Monoclinic In3Ga2P3As2 from first principles

The starting structure is that of InP (F-43m), with 2/5 of the In replaced by Ga and 2/5 of the P replaced by As in one ordered arrangement.

Our DFT code relaxed the cell in PBE, with our DFT code's soft PAW datasets, plane waves to 420 eV, Gaussian smearing of 0.02 eV. That geometry also served for the hybrid HSE06@PBE (GPAW). A copy was also relaxed with the machine-learned potential PET-MAD-S 1.6.

Computing times, on virtual CPUs of a shared Intel Xeon (Granite Rapids) server
Method | k-points | One run
PBE (our DFT code) | 7×7×7 | 2.1 min on 6 CPUs
r2SCAN (our DFT code) | 7×7×7 | 4.3 min on 2 CPUs
HSE06@PBE (GPAW) | 4×4×4 | not given
PET-MAD-S 1.6 | n/a | under 1 s on 1 CPU
One run is the wall time to compute the 10-atom cell from scratch, at fixed geometry with those k-points, plus any analysis of its bands, orbitals and charges, which differs between methods.

The formation energy's elemental references include orthorhombic P.

The crystal is monoclinic (Cm). Its primitive cell in JSON:
{"lattice_angstrom": [[0.0, -4.1349, 0.0], [-6.8839, 2.0674, -0.0015], [-1.8793, 2.0674, -8.8582]], "species": ["P", "P", "P", "Ga", "Ga", "As", "As", "In", "In", "In"], "fractional": [[0.985, 0.2474, 0.7226], [0.2089, 0.8617, 0.556], [0.3958, 0.4378, 0.3538], [0.3945, 0.1989, 0.59], [0.8084, 0.4001, 0.2166], [0.6106, 0.069, 0.1521], [0.802, 0.6357, 0.9683], [0.0006, 0.0155, 0.9857], [0.194, 0.5891, 0.7989], [0.6003, 0.7947, 0.406]]}

At 0 K, PBE finds no imaginary vibration at the zone centre.

Property | Method and value
Band gap (eV) | PBE gives 0.17, HSE06@PBE gives 0.81
Formation energy (eV/atom) | PBE gives −0.280, PET-MAD-S 1.6 gives −0.397
Volume per atom (Å³) | PBE gives 25.21, PET-MAD-S 1.6 gives 24.40
Bulk modulus (GPa) | PBE gives 60, PET-MAD-S 1.6 gives 64

The PBE gap is so narrow that the bands may be crossed or inverted.